Relaxed structures: InNbO4

In InNbO4, every Nb atom was replaced by Sb or Ta. Each began in the structure of InNbO4, and the atoms and the lattice relaxed within its symmetry.

InSbO4 (P-4m2), unstable to distortion according to a learned potential, relaxed in PBEsol (VASP):
{"group": "P-4m2", "cell": {"a": 3.55, "c": 5.424}, "sites": [["In", "1c", 0.5, 0.5, 0.5], ["O", "2g", 0, 0.5, 0.1754], ["O", "2g", 0, 0.5, 0.7103], ["Sb", "1a", 0, 0, 0]]}
